Relaxed structures: LaMn2Si2

In LaMn2Si2, every Mn atom was replaced by Fe, Cu, Pt or Au. Each began in the structure of LaMn2Si2, and the atoms and the lattice relaxed within its symmetry.

LaPt2Si2 (I4/mmm), relaxed in PBE (VASP):
{"group": "I4/mmm", "cell": {"a": 4.309, "c": 9.979}, "sites": [["La", "2a", 0, 0, 0], ["Pt", "4d", 0, 0.5, 0.25], ["Si", "4e", 0, 0, 0.3768]]}

LaAu2Si2 (I4/mmm), held on the lattice of LaMn2Si2, relaxed in PBE (VASP):
{"group": "I4/mmm", "cell": {"a": 4.01, "c": 10.631}, "sites": [["Au", "4d", 0, 0.5, 0.25], ["La", "2a", 0, 0, 0], ["Si", "4e", 0, 0, 0.3922]]}
